Relaxed structures from a DFT study of Fe on Mg's site in MgAl2O4 (Fd-3m)

They can include metastable forms and reference structures, such as a clean host or a free molecule. Learned potentials proposed many of the starting structures, and made any amorphous part.

A periodic cell (Al24FeMg11O48, atomic moments summing to 3.8 μB), relaxed in r2SCAN:
84
Lattice="-8.0847 -4.0424 4.0424 -4.0424 4.0424 8.0847 -4.0424 8.0847 -4.0424" pbc="T T T"
Al -4.045 6.041 -2.02
O -5.956 6.166 -1.913
O -9.982 3.898 -0.126
O -4.153 6.164 -0.108
O -5.953 7.97 -0.113
Al -2.027 2.023 -0.001
Al -8.077 4.036 -0.002
Al -6.063 6.059 -0.003
O -3.934 1.909 0.109
O -6.171 4.147 0.108
O -7.974 5.949 0.107
Mg -7.067 1.009 1.008
Fe -11.115 5.051 1.007
Mg -7.071 9.094 1.003
O -3.937 0.104 1.913
O -10.216 1.906 1.904
O -2.132 1.905 1.909
O -7.973 4.155 1.907
O -6.171 5.952 1.908
Al -2.029 -0.007 2.018
Al -4.042 2.018 2.02
Al -6.062 4.041 2.019
Al -8.078 6.066 2.017
O -8.193 -0.105 2.122
O -5.951 2.132 2.129
O -12.249 3.898 2.14
O -4.151 3.93 2.129
O -9.983 6.205 2.139
O -8.188 7.979 2.128
Mg -5.061 -1.017 3.037
Mg -9.102 3.039 3.02
Mg -5.049 7.07 3.027
O -8.206 -1.88 3.917
O -10 -0.106 3.93
O -4.151 2.131 3.929
O -5.95 3.936 3.929
O -8.192 6.171 3.929
O -9.994 7.98 3.935
Al -8.088 0.021 4.034
Al -6.062 2.028 4.04
Al -12.124 4.036 4.044
Al -4.038 4.041 4.038
Al -10.106 6.067 4.044
Al -8.084 8.08 4.038
O -7.975 1.926 4.148
O -10.215 4.156 4.149
O -12.016 5.948 4.148
O -6.172 8.182 4.15
O -6.175 0.117 4.154
O -7.971 9.99 4.153
Mg -11.115 1.009 5.055
Mg -7.072 5.051 5.051
Mg -11.12 9.094 5.051
O -7.971 0.117 5.947
O -3.929 4.155 5.949
O -7.972 8.181 5.95
O -6.17 1.925 5.953
O -12.015 4.147 5.951
O -10.214 5.952 5.951
Al -6.058 0.021 6.066
Al -8.083 2.028 6.061
Al -10.104 4.041 6.061
Al -12.125 6.059 6.059
Al -6.061 8.08 6.061
O -9.994 2.131 6.171
O -8.194 3.936 6.173
O -14.034 6.164 6.165
O -5.952 6.171 6.171
O -12.234 7.969 6.17
Mg -9.086 -1.017 7.061
Mg -5.043 3.04 7.08
Mg -9.095 7.07 7.072
O -8.193 2.131 7.972
O -9.994 3.929 7.972
O -12.23 6.165 7.97
Al -10.103 2.017 8.08
Al -8.085 4.041 8.084
Al -14.142 6.042 8.076
O -10.21 0.104 8.186
O -12.013 1.909 8.19
O -6.174 4.154 8.193
O -10.213 1.904 9.991
Al -10.104 -0.007 10.095
Al -12.123 2.024 10.098

A periodic cell (Al24FeMg11O48, charge +2, atomic moments summing to 3.8 μB), relaxed in r2SCAN:
84
Lattice="-8.0847 -4.0424 4.0424 -4.0424 4.0424 8.0847 -4.0424 8.0847 -4.0424" pbc="T T T"
Al -4.033 5.99 -2.048
O -5.923 6.182 -1.942
O -4.119 6.214 -0.166
O -5.907 7.997 -0.16
Al -2.075 2.007 0.021
O -10.027 3.954 0.025
Al -8.025 4.048 0.019
Al -6.042 6.072 -0.027
O -3.946 1.905 0.116
O -6.147 4.169 0.096
O -7.952 5.96 0.091
Mg -7.074 1.001 1.037
Fe -11.115 5.047 1.006
Mg -7.065 9.102 0.997
O -3.95 0.105 1.911
O -10.211 1.874 1.916
O -2.137 1.897 1.911
O -7.956 4.171 1.903
O -6.144 5.973 1.879
Al -2.08 -0.002 1.991
Al -4.055 2.021 2.025
O -12.195 3.958 1.986
Al -6.038 4.051 2.018
O -10.03 6.144 1.998
Al -8.027 6.067 1.991
O -5.957 2.146 2.131
O -4.142 3.935 2.118
O -8.206 7.956 2.107
O -8.175 -0.163 2.175
Mg -5.064 -1.005 3.033
Mg -9.096 3.049 3.021
Mg -5.034 7.056 3.03
O -9.975 -0.141 3.945
O -4.153 2.138 3.931
O -5.94 3.953 3.924
O -8.23 6.146 3.889
O -10.015 7.936 3.891
Al -6.066 2.047 4.037
Al -4.036 4.038 4.025
Al -8.085 8.051 4.021
O -8.159 -1.952 4.063
Al -8.081 0.062 4.063
O -6.181 0.127 4.147
O -7.982 1.939 4.147
Al -12.12 4.056 4.103
O -10.236 4.175 4.136
Al -10.117 6.061 4.1
O -7.966 9.957 4.144
O -12.022 5.958 4.15
O -6.166 8.147 4.161
Mg -11.108 1.016 5.038
Mg -11.128 9.088 5.043
Mg -7.072 5.05 5.053
O -6.174 1.937 5.949
O -7.971 8.146 5.941
O -7.971 0.127 5.952
Al -6.068 0.063 6.036
O -12.027 4.169 5.97
O -3.916 4.151 5.97
O -10.237 5.963 5.971
Al -8.088 2.046 6.061
Al -10.108 4.043 6.081
Al -12.136 6.071 6.09
Al -6.054 8.045 6.08
O -10.002 2.143 6.163
O -8.21 3.951 6.175
O -5.912 6.136 6.213
O -14.054 6.198 6.216
O -12.272 7.99 6.217
Mg -9.099 -1.006 7.05
Mg -5.051 3.031 7.079
Mg -9.096 7.056 7.086
O -8.202 2.134 7.971
O -10.012 3.929 7.982
O -12.255 6.187 8.004
Al -10.102 2.021 8.071
Al -8.105 4.041 8.084
Al -14.144 5.992 8.105
O -10.209 0.106 8.179
O -12.006 1.902 8.183
O -6.184 4.149 8.192
Al -10.114 0.001 10.041
O -10.222 1.892 10.014
Al -12.114 1.999 10.046

A periodic cell (Al24FeMg11O48, charge +4, atomic moments summing to 1.9 μB), relaxed in r2SCAN:
84
Lattice="-8.0847 -4.0424 4.0424 -4.0424 4.0424 8.0847 -4.0424 8.0847 -4.0424" pbc="T T T"
Al -4.019 5.909 -2.036
O -5.878 6.215 -1.956
O -4.09 6.233 -0.184
O -5.885 8.008 -0.173
Al -2.138 1.984 0.021
O -10.132 4.06 0.041
Al -7.959 4.069 0.007
Al -6.014 6.086 -0.032
O -3.963 1.89 0.127
O -6.12 4.188 0.085
O -7.948 5.97 0.089
Mg -7.086 1.007 1.037
Fe -11.111 5.04 1.011
Mg -7.077 9.099 0.994
O -3.972 0.106 1.914
O -10.21 1.856 1.914
O -2.123 1.885 1.901
O -7.966 4.187 1.879
O -6.114 5.976 1.863
Al -2.144 0.006 2.002
Al -4.073 2.021 2.026
Al -6.018 4.049 2.011
O -12.081 4.061 1.991
O -10.145 6.031 1.975
Al -7.953 6.059 1.986
O -5.971 2.153 2.125
O -4.132 3.927 2.097
O -8.252 7.917 2.09
O -8.161 -0.19 2.194
Mg -5.082 -1.003 3.028
Mg -9.102 3.068 3.021
Mg -5.018 7.04 3.028
O -4.155 2.136 3.925
O -5.938 3.973 3.907
O -8.263 6.126 3.86
O -10.032 7.917 3.871
O -9.929 -0.189 3.961
Al -6.062 2.079 4.027
Al -4.034 4.033 3.997
Al -8.101 8.021 4.022
O -8.038 -2.068 4.084
Al -8.068 0.142 4.054
O -7.978 1.975 4.145
O -6.188 0.128 4.158
Al -12.115 4.069 4.163
O -10.242 4.187 4.157
O -12.033 5.97 4.175
Al -10.136 6.059 4.17
O -6.177 8.099 4.163
O -7.967 9.941 4.156
Mg -11.085 1.007 5.037
Mg -11.129 9.099 5.046
Mg -7.072 5.046 5.05
O -7.964 0.128 5.934
O -6.179 1.976 5.943
O -7.959 8.098 5.946
Al -6.083 0.148 6.039
O -3.91 4.146 5.952
O -12.038 4.188 6.002
O -10.259 5.976 6.008
Al -8.095 2.079 6.061
Al -10.111 4.049 6.105
Al -12.155 6.085 6.108
Al -6.038 8.007 6.084
O -9.997 2.153 6.152
O -8.216 3.973 6.185
O -5.882 6.106 6.24
O -14.078 6.215 6.244
O -12.296 8.007 6.237
Mg -9.095 -1.003 7.04
Mg -5.044 3.041 7.079
Mg -9.094 7.039 7.105
O -8.198 2.135 7.968
O -10.025 3.927 7.991
O -12.307 6.233 8.032
Al -10.097 2.021 8.05
Al -8.125 4.033 8.089
Al -14.159 5.91 8.104
O -10.208 0.106 8.151
O -11.996 1.89 8.16
O -6.17 4.147 8.213
Al -10.121 0.006 9.978
O -10.222 1.885 10
Al -12.101 1.984 9.985

A periodic cell (Al24FeMg11O48, charge -2, atomic moments summing to 2.3 μB), relaxed in r2SCAN:
84
Lattice="-8.0847 -4.0424 4.0424 -4.0424 4.0424 8.0847 -4.0424 8.0847 -4.0424" pbc="T T T"
Al -4.026 6.087 -2.005
Al -6.107 8.041 -1.998
O -5.97 6.131 -1.881
O -9.965 3.886 -0.167
O -4.141 6.151 -0.085
O -5.975 7.959 -0.085
Al -2.066 1.906 -0.005
Al -8.122 4.053 -0.008
Al -6.067 6.057 0.003
O -3.989 1.883 0.11
O -6.189 4.15 0.108
O -7.967 5.961 0.118
Fe -11.246 5.749 0.873
Mg -7.093 9.13 0.981
Mg -7.098 0.97 1.058
O -2.22 1.841 1.91
O -7.982 4.175 1.913
O -6.175 5.957 1.91
O -4.064 0.063 1.973
O -10.17 1.87 1.953
Al -4.092 1.971 2.017
Al -6.075 4.045 1.998
Al -8.085 6.093 2.015
Al -10.062 -0.038 2.06
O -5.99 2.15 2.126
O -4.163 3.921 2.067
O -8.136 -0.226 2.215
O -12.287 3.889 2.155
O -9.959 6.279 2.163
O -8.135 8.018 2.178
Mg -9.096 3.056 3.028
Mg -5.051 7.081 3.013
Mg -5.244 -1.096 3.143
O -8.461 -2.671 3.661
O -4.141 2.153 3.878
O -5.941 3.972 3.891
Al -3.977 4.014 3.947
O -8.187 6.188 3.935
O -9.908 -0.226 3.986
Al -12.131 4.053 4
Al -10.107 6.094 4.038
O -9.945 8.019 3.988
Al -6.036 2.11 4.084
O -10.21 4.176 4.141
Al -8.044 8.103 4.079
Al -7.943 -0.052 4.18
O -6.035 0.299 4.249
O -7.948 1.958 4.174
O -12.005 5.961 4.155
O -6.13 8.197 4.18
O -7.939 10.002 4.183
Mg -11.065 0.97 5.024
Mg -7.095 5.032 5.028
Mg -11.142 9.13 5.03
O -3.862 4.029 5.769
O -12.015 4.149 5.933
O -10.212 5.957 5.948
O -6.1 2.084 6.023
Al -10.124 4.045 6.048
Al -14.122 8.041 6.014
O -7.942 8.198 5.992
Al -5.989 0.15 6.134
O -7.874 0.301 6.087
O -9.997 2.15 6.133
Al -8.039 2.112 6.087
Al -12.119 6.057 6.055
O -6.016 6.176 6.105
O -12.209 7.958 6.148
O -8.232 3.973 6.181
O -14.004 6.132 6.154
Mg -8.979 -1.096 6.877
Mg -9.109 7.081 7.071
Mg -4.913 3.274 7.21
Al -10.106 1.971 8.03
O -8.245 2.153 7.981
O -10.056 3.921 7.959
O -12.208 6.151 7.981
O -10.149 0.063 8.057
O -12.012 1.883 8.132
Al -8.176 4.014 8.144
Al -14.127 6.086 8.097
O -6.355 4.03 8.262
O -10.211 1.842 9.903
Al -12.127 1.905 10.056

A periodic cell (Al24FeMg11O48, charge -2, atomic moments summing to 3.7 μB), relaxed in r2SCAN:
84
Lattice="-8.0847 -4.0424 4.0424 -4.0424 4.0424 8.0847 -4.0424 8.0847 -4.0424" pbc="T T T"
Al -4.025 6.099 -2.011
Al -6.125 8.043 -1.997
O -5.965 6.143 -1.872
O -9.965 3.929 -0.166
O -4.143 6.174 -0.091
O -5.974 7.968 -0.083
Al -2.061 1.893 -0.029
Al -8.108 4.065 -0.009
Al -6.067 6.067 0.009
O -3.989 1.879 0.108
O -6.187 4.159 0.104
O -7.974 5.971 0.124
Fe -11.197 5.491 0.902
Mg -7.094 9.141 0.989
Mg -7.109 0.984 1.05
O -2.191 1.845 1.898
O -10.174 1.902 1.948
O -7.976 4.17 1.919
O -6.169 5.96 1.914
O -4.065 0.078 1.984
Al -4.084 1.98 2.007
Al -6.072 4.041 1.999
Al -8.068 6.093 2.036
Al -10.066 -0.023 2.057
O -5.987 2.148 2.122
O -4.162 3.925 2.058
Al -10.028 8.217 2.096
O -8.155 -0.217 2.179
O -12.282 3.92 2.152
O -9.923 6.251 2.2
O -8.127 8.022 2.185
Mg -9.078 3.047 3.044
Mg -5.054 7.092 3.026
Mg -5.233 -1.075 3.13
O -8.513 -2.821 3.611
O -4.129 2.15 3.86
O -5.94 3.962 3.89
Al -3.976 4.011 3.934
O -9.95 -0.216 3.967
Al -12.129 4.063 4.01
O -8.165 6.198 3.957
O -9.937 8.022 3.997
Al -6.027 2.097 4.085
O -10.204 4.171 4.146
O -11.999 5.971 4.141
Al -10.086 6.094 4.053
Al -8.041 8.119 4.081
Al -7.952 -0.07 4.181
O -7.944 1.932 4.182
O -6.135 8.227 4.173
O -7.947 10.032 4.175
O -6.017 0.285 4.263
Mg -11.075 0.984 5.017
Mg -7.09 5.022 5.032
Mg -11.134 9.143 5.027
O -3.84 3.994 5.734
O -12.019 4.161 5.932
O -6.102 2.083 6.021
Al -10.124 4.043 6.05
O -10.21 5.961 5.952
O -7.949 8.225 5.986
O -7.862 0.29 6.115
Al -8.038 2.101 6.097
O -10.002 2.151 6.134
Al -12.114 6.068 6.052
O -6.033 6.195 6.089
O -12.204 7.968 6.145
O -8.234 3.965 6.184
O -13.994 6.146 6.156
Mg -9.002 -1.062 6.9
Mg -9.096 7.09 7.069
Mg -4.945 3.284 7.179
Al -10.119 1.983 8.035
O -8.264 2.152 7.993
O -10.067 3.928 7.96
O -12.214 6.176 7.977
O -10.144 0.081 8.058
O -12.019 1.879 8.132
Al -14.134 6.104 8.097
Al -8.191 4.012 8.15
O -6.39 3.994 8.283
O -10.224 1.847 9.92
Al -10.076 -0.038 10.037
Al -12.15 1.893 10.063

A periodic cell (Al24FeMg11O48, charge -4), relaxed in r2SCAN:
84
Lattice="-8.0847 -4.0424 4.0424 -4.0424 4.0424 8.0847 -4.0424 8.0847 -4.0424" pbc="T T T"
Al -5.731 8.179 -2.125
Al -3.954 6.001 -1.986
O -5.87 6.165 -1.911
O -9.962 3.873 -0.203
O -5.884 7.963 -0.152
Al -8.136 4.071 -0.038
Al -6.069 6.086 -0.041
O -4.13 6.081 -0.048
O -4.028 1.894 0.122
O -6.216 4.177 0.086
O -7.994 5.992 0.065
Al -1.955 1.826 0.178
Mg -7.089 9.12 0.883
Mg -7.041 0.997 1.01
O -4.527 0.107 1.917
O -10.137 1.827 1.917
O -8.018 4.208 1.883
O -6.21 5.99 1.879
Al -10.019 -0.065 2.047
Al -4.267 1.918 2.049
Al -6.124 4.093 2.018
Al -8.138 6.109 1.985
O -8.18 -0.087 2.067
O -2.509 1.793 2.122
O -4.25 3.937 2.102
O -8.134 8.027 2.142
O -6.114 2.241 2.155
O -9.958 6.283 2.172
O -11.957 3.757 2.266
Mg -9.12 3.062 2.992
Mg -5.04 7.055 3.009
Mg -5.413 -1.134 3.152
O -7.331 -1.636 3.666
O -6.008 4.019 3.934
O -9.896 -0.186 3.965
O -4.27 2.177 3.954
Al -4.035 4.013 3.987
Al -10.101 6.092 4.008
O -8.162 6.195 3.954
O -9.949 8.029 3.988
Al -8.038 8.089 4.045
Al -7.985 -0.019 4.092
Al -6.106 2.139 4.14
Al -12.06 4.009 4.053
O -7.993 1.976 4.181
O -10.159 4.169 4.182
O -11.984 5.94 4.163
O -6.135 8.157 4.151
O -7.923 9.947 4.18
O -6.082 0.33 4.272
Fe -7.9 -2.919 4.914
Mg -11.13 9.196 5.027
Mg -11.084 0.887 5.057
Mg -7.083 5.077 5.136
O -3.879 4.082 5.845
O -12.011 4.132 5.927
O -10.204 5.958 5.949
O -7.918 0.21 6
Al -10.11 4.03 6.039
Al -12.103 6.061 6.032
Al -14.122 8.017 5.972
O -7.906 8.14 5.991
Al -6.027 0.098 6.114
O -10.02 2.11 6.102
Al -8.068 2.067 6.091
O -6.161 2.074 6.068
O -14.003 6.109 6.117
O -12.191 7.955 6.119
O -8.253 3.951 6.19
O -5.866 6.124 6.223
Mg -9 -1.257 6.767
Mg -9.115 7.085 7.083
Mg -4.95 3.314 7.321
O -8.299 2.089 7.936
O -10.134 3.884 7.88
O -12.202 6.156 7.94
O -10.207 -0.019 8.021
Al -10.133 1.903 7.978
O -12.023 1.859 8.136
Al -14.126 6.068 8.07
Al -8.294 3.999 8.196
O -6.541 3.921 8.329
O -10.126 1.769 9.788
Al -12.03 1.944 10.141

A periodic cell (Al24FeMg11O48, charge -4, atomic moments summing to 2.3 μB), relaxed in r2SCAN:
84
Lattice="-8.0847 -4.0424 4.0424 -4.0424 4.0424 8.0847 -4.0424 8.0847 -4.0424" pbc="T T T"
Al -4.055 6.072 -2.036
Al -6.104 8.043 -1.985
O -5.984 6.108 -1.92
O -9.935 3.854 -0.192
O -4.168 6.114 -0.095
O -6.005 7.923 -0.077
Al -1.995 1.919 0.025
Al -8.079 4 -0.043
O -6.117 4.135 0.035
Al -6.076 6.023 -0.031
O -3.942 1.913 0.145
O -7.943 5.889 0.082
Fe -11.122 5.952 1.001
Mg -7.159 9.084 0.988
Mg -7.094 1.045 1.123
O -7.798 4.026 1.819
O -10.209 1.89 1.914
O -2.166 1.864 1.938
Al -5.978 4.054 1.94
O -6.164 5.942 1.876
Al -10.087 -0.025 2.036
O -4.03 0.094 2.03
Al -8.108 5.943 1.999
Al -4.033 2.003 2.05
O -5.891 2.207 2.092
O -4.079 3.974 2.069
O -8.245 7.885 2.108
O -8.175 -0.182 2.182
O -12.314 3.854 2.187
O -9.773 5.32 2.349
Mg -9.229 3.3 2.893
Mg -5.084 7.03 3.057
Mg -5.286 -1.064 3.268
O -8.422 -2.748 3.7
O -5.876 4.078 3.849
O -9.941 -0.182 3.947
O -4.097 2.218 3.893
O -10.015 7.885 3.878
Al -12.165 4 4.043
Al -3.92 4.058 3.954
Al -10.124 5.943 4.015
O -8.148 6.164 3.975
Al -8.111 8.054 4.012
O -6.069 0.524 4.109
O -8.008 2.159 4.115
Al -6.058 2.265 4.078
O -6.18 8.19 4.149
O -7.993 9.973 4.13
Al -7.967 0.061 4.156
O -12.04 5.889 4.18
O -10.303 4.026 4.324
Mg -10.999 1.045 5.028
Mg -11.134 9.084 4.964
Mg -7.063 5.012 5.06
O -3.828 4.051 5.769
Al -6.188 -0.047 5.935
O -7.973 8.19 5.943
O -6.157 2.298 5.965
O -12.088 4.134 6.006
O -10.247 5.942 5.958
Al -12.154 6.023 6.047
Al -14.107 8.043 6.019
O -8.014 0.524 6.053
Al -8.044 2.265 6.064
Al -10.183 4.054 6.145
O -14.043 6.107 6.139
O -5.995 6.182 6.127
O -12.199 7.923 6.118
O -10.031 2.207 6.231
O -8.274 4.077 6.247
Mg -8.854 -1.064 6.837
Mg -9.066 7.03 7.039
Mg -4.917 3.329 7.205
O -8.229 2.218 8.025
O -10.053 3.973 8.043
O -12.217 6.114 7.955
O -10.093 0.094 8.092
Al -10.072 2.003 8.089
Al -14.158 6.072 8.068
O -11.977 1.913 8.18
Al -8.169 4.058 8.203
O -6.354 4.051 8.294
O -10.185 1.864 9.956
Al -12.097 1.919 10.128

A periodic cell (Al24FeMg11O48, charge -3, atomic moments summing to 1.3 μB), relaxed in r2SCAN:
84
Lattice="-8.0847 -4.0424 4.0424 -4.0424 4.0424 8.0847 -4.0424 8.0847 -4.0424" pbc="T T T"
Al -4.029 6.093 -2.009
Al -6.128 8.032 -1.99
O -5.976 6.123 -1.875
O -9.956 3.888 -0.178
O -4.148 6.152 -0.083
O -5.982 7.954 -0.079
Al -2.027 1.903 0.017
Al -8.124 4.056 -0.01
Al -6.075 6.057 0.005
O -3.992 1.879 0.119
O -6.19 4.149 0.105
O -7.971 5.96 0.119
Mg -7.108 9.138 0.974
Mg -7.099 0.977 1.061
O -2.246 1.823 1.929
O -10.174 1.882 1.949
O -7.978 4.171 1.913
O -6.175 5.958 1.911
O -4.101 0.059 1.992
Al -4.104 1.966 2.021
Al -6.073 4.048 1.999
Al -8.093 6.09 2.019
Al -10.057 -0.037 2.065
O -5.995 2.162 2.126
O -4.168 3.931 2.056
Al -10.034 8.216 2.089
O -8.155 -0.215 2.174
O -12.299 3.889 2.165
O -9.942 6.273 2.18
O -8.123 8.018 2.187
Mg -9.09 3.051 3.033
Mg -5.05 7.08 3.023
Mg -5.323 -1.118 3.188
O -8.5 -2.833 3.622
O -4.138 2.171 3.869
O -5.938 3.987 3.887
Al -3.959 4.019 3.931
O -8.177 6.187 3.946
O -9.948 -0.215 3.967
Al -12.133 4.056 3.998
Al -10.103 6.09 4.029
O -9.935 8.018 3.999
Al -6.033 2.132 4.104
O -10.21 4.171 4.144
Al -8.043 8.108 4.08
Al -7.9 -0.136 4.222
O -7.936 1.978 4.187
O -12.004 5.96 4.151
O -6.135 8.206 4.175
O -7.942 10.011 4.18
O -5.979 0.35 4.278
Fe -7.251 -2.317 4.871
Mg -11.061 0.976 5.024
Mg -7.084 5.034 5.038
Mg -11.15 9.136 5.015
O -3.832 4.004 5.735
O -12.017 4.149 5.932
O -10.211 5.958 5.947
O -6.088 2.127 6.035
Al -10.124 4.048 6.049
Al -12.117 6.056 6.047
Al -14.114 8.033 5.993
O -7.948 8.206 5.988
O -7.845 0.35 6.143
Al -8.019 2.132 6.09
O -9.997 2.162 6.128
O -13.997 6.124 6.148
O -6.017 6.184 6.104
O -12.202 7.953 6.141
O -8.236 3.987 6.185
Mg -8.934 -1.118 6.799
Mg -9.099 7.08 7.073
Mg -4.911 3.303 7.212
O -10.13 0.059 8.021
Al -10.101 1.965 8.019
O -8.254 2.171 7.985
O -10.068 3.93 7.954
O -12.206 6.153 7.974
O -12.004 1.879 8.13
Al -14.131 6.093 8.094
Al -8.193 4.019 8.163
O -6.388 4.004 8.292
O -10.193 1.825 9.877
Al -12.105 1.903 10.094

A periodic cell (Al24FeMg11O48, charge -3, atomic moments summing to 3 μB), relaxed in r2SCAN:
84
Lattice="-8.0847 -4.0424 4.0424 -4.0424 4.0424 8.0847 -4.0424 8.0847 -4.0424" pbc="T T T"
Al -4.029 6.102 -2.01
Al -6.127 8.036 -1.988
O -5.973 6.132 -1.867
O -9.954 3.898 -0.175
O -4.149 6.163 -0.081
O -5.978 7.963 -0.075
Al -2.055 1.898 -0.012
Al -8.117 4.061 -0.006
Al -6.069 6.063 0.012
O -3.996 1.87 0.115
O -6.185 4.152 0.108
O -7.963 5.965 0.126
Fe -11.278 5.673 0.848
Mg -7.097 9.141 0.983
Mg -7.1 0.98 1.052
O -2.227 1.827 1.913
O -10.179 1.897 1.943
O -7.974 4.169 1.919
O -6.168 5.959 1.919
O -4.092 0.061 1.996
Al -4.097 1.966 2.016
Al -6.071 4.045 2.001
Al -8.08 6.092 2.032
Al -10.069 -0.025 2.053
O -5.992 2.155 2.125
O -4.164 3.924 2.056
Al -10.025 8.223 2.097
O -8.167 -0.21 2.153
O -12.296 3.899 2.168
O -9.914 6.264 2.209
O -8.123 8.027 2.19
Mg -9.09 3.051 3.033
Mg -5.05 7.088 3.032
Mg -5.298 -1.109 3.184
O -8.535 -2.845 3.588
O -4.13 2.157 3.865
O -5.934 3.975 3.89
Al -3.955 4.008 3.928
O -9.969 -0.209 3.954
Al -12.129 4.061 4.006
Al -10.091 6.093 4.043
O -8.164 6.198 3.959
O -9.933 8.027 4
Al -6.026 2.119 4.096
O -10.205 4.17 4.148
Al -8.042 8.119 4.081
Al -7.936 -0.081 4.185
O -7.941 1.958 4.182
O -11.997 5.965 4.161
O -6.142 8.224 4.167
O -7.947 10.027 4.175
O -5.992 0.33 4.278
Mg -11.071 0.98 5.022
Mg -7.088 5.024 5.034
Mg -11.14 9.141 5.025
O -3.826 3.989 5.727
O -12.014 4.152 5.938
O -6.092 2.11 6.03
O -10.204 5.959 5.955
Al -14.111 8.036 5.995
O -7.956 8.224 5.981
O -7.844 0.328 6.129
Al -8.026 2.119 6.096
O -9.997 2.155 6.13
Al -10.121 4.045 6.052
Al -12.11 6.062 6.054
O -6.036 6.199 6.086
O -12.197 7.962 6.145
O -8.233 3.974 6.188
O -13.99 6.132 6.15
Mg -8.939 -1.11 6.825
Mg -9.091 7.088 7.072
Mg -4.933 3.291 7.19
O -10.125 0.061 8.03
Al -10.106 1.965 8.025
O -8.257 2.156 7.991
O -10.067 3.923 7.958
O -12.204 6.163 7.974
O -12.007 1.871 8.126
Al -14.133 6.102 8.094
Al -8.195 4.008 8.166
O -6.395 3.989 8.296
O -10.208 1.828 9.895
Al -12.134 1.897 10.067

A periodic cell (Al24FeMg11O48, charge -1, atomic moments summing to 2.8 μB), relaxed in r2SCAN:
84
Lattice="-8.0847 -4.0424 4.0424 -4.0424 4.0424 8.0847 -4.0424 8.0847 -4.0424" pbc="T T T"
Al -4.044 6.072 -2.021
Al -6.064 8.075 -2.015
O -5.973 6.153 -1.903
O -9.936 3.873 -0.174
O -4.161 6.152 -0.09
O -5.973 7.963 -0.092
Al -2.017 2.022 -0.004
Al -8.089 4.035 -0.007
Al -6.065 6.058 0.002
O -3.942 1.908 0.109
O -6.169 4.143 0.111
O -7.963 5.946 0.113
Mg -7.063 1.008 1.008
Fe -11.109 5.059 1.003
Mg -7.077 9.099 1.004
O -3.952 0.095 1.922
O -10.217 1.901 1.905
O -2.151 1.905 1.911
O -7.96 4.149 1.91
O -6.171 5.948 1.917
Al -4.046 2.01 2.021
Al -6.064 4.041 2.018
Al -8.091 6.065 2.023
Al -10.098 8.087 2.025
O -8.198 -0.095 2.108
O -5.951 2.131 2.131
O -4.154 3.928 2.129
O -8.175 7.994 2.136
O -12.296 3.877 2.184
O -9.937 6.234 2.186
Mg -9.121 3.054 3.002
Mg -5.056 7.077 3.029
Mg -5.082 -1.043 3.062
O -8.255 -1.853 3.872
O -10.016 -0.093 3.924
O -4.155 2.132 3.928
O -5.948 3.932 3.929
O -8.172 6.181 3.95
O -9.986 7.994 3.947
Al -8.089 0 4.035
Al -6.067 2.026 4.045
Al -12.129 4.036 4.031
Al -4.032 4.039 4.036
Al -10.098 6.066 4.032
Al -8.08 8.089 4.041
O -7.982 1.929 4.142
O -6.169 8.197 4.148
O -6.174 0.131 4.151
O -10.212 4.149 4.162
O -12.009 5.946 4.158
O -7.97 9.988 4.152
Mg -7.073 5.042 5.05
Mg -11.118 9.099 5.045
Mg -11.116 1.009 5.06
O -7.972 0.13 5.949
O -3.926 4.149 5.932
O -6.163 1.931 5.96
O -12.011 4.143 5.952
O -10.205 5.948 5.951
O -7.975 8.197 5.953
Al -8.078 2.026 6.056
Al -10.105 4.041 6.058
Al -12.12 6.058 6.056
O -14.024 6.152 6.149
O -12.213 7.963 6.15
Al -14.136 8.074 6.059
Al -6.065 8.088 6.058
O -9.993 2.131 6.172
O -8.195 3.931 6.174
O -5.972 6.179 6.152
Mg -9.062 -1.043 7.041
Mg -5.024 3.06 7.1
Mg -9.093 7.077 7.066
O -8.196 2.131 7.968
O -9.994 3.927 7.97
O -12.21 6.15 7.96
Al -10.102 2.01 8.078
Al -8.088 4.038 8.091
Al -14.142 6.07 8.077
O -10.201 0.095 8.172
O -12.014 1.908 8.181
O -6.193 4.149 8.196
O -10.212 1.905 9.973
Al -12.127 2.021 10.108
